Computed properties of ScTaSn2 (Pmn21)

The starting structure is that of TiSi (Pnma), with Ti replaced by equal parts of Sc and Ta and Si replaced by Sn in one ordered arrangement.

The geometry is from PBEsol (VASP, 450 eV cutoff) under symmetry constraints. Single-point runs followed with r2SCAN (VASP). Values from the machine-learned potential PET-OMat-S follow a separate relaxation.

Computing times, on virtual CPUs of a shared server
Method | k-points | One run
PBEsol (VASP) | 8×5×6 | 4.5 min on 1 CPU
r2SCAN (VASP) | 8×5×6 | 2.3 min on 6 CPUs
PET-OMat-S | n/a | under 1 s on 1 CPU
One run is the wall time to compute the 8-atom cell from scratch, at fixed geometry with those k-points, plus any analysis of its bands, orbitals and charges, which differs between methods.

A machine-learned potential finds that this structure, once disturbed, distorts and gains at least 24 meV per atom. The density of states is a broadened average over interpolated bands, and can be 20% or more from the value at the Fermi level itself.

The crystal is orthorhombic (Pmn21). Its primitive cell in POSCAR format:
ScTaSn2
1.0
4.2087 0 0
0 7.2961 0
0 0 5.5179
Sc Sn Ta
2 4 2
Direct
0 0.0645 0.3527
0.5 0.9355 0.8527
0 0.2121 0.8254
0.5 0.299 0.1761
0.5 0.7879 0.3254
0 0.701 0.6761
0.5 0.4401 0.6458
0 0.5599 0.1458

Property | PBEsol | PET-OMat-S | r2SCAN
Formation energy (eV/atom) | −0.147 | −0.070 | n/a
Volume per atom (Å³) | 21.18 | 22.06 | n/a
Bulk modulus (GPa) | n/a | 96 | n/a
Density of states within 0.4 eV of E_F (states/eV per atom) | 0.52 | n/a | 0.45

It has no band gap in PBEsol, and the states at the Fermi level are mainly Ta d and Sc d.

At 0 K, PET-OMat-S finds it unstable, with imaginary vibration in a supercell of 32 atoms (down to 34i cm⁻¹).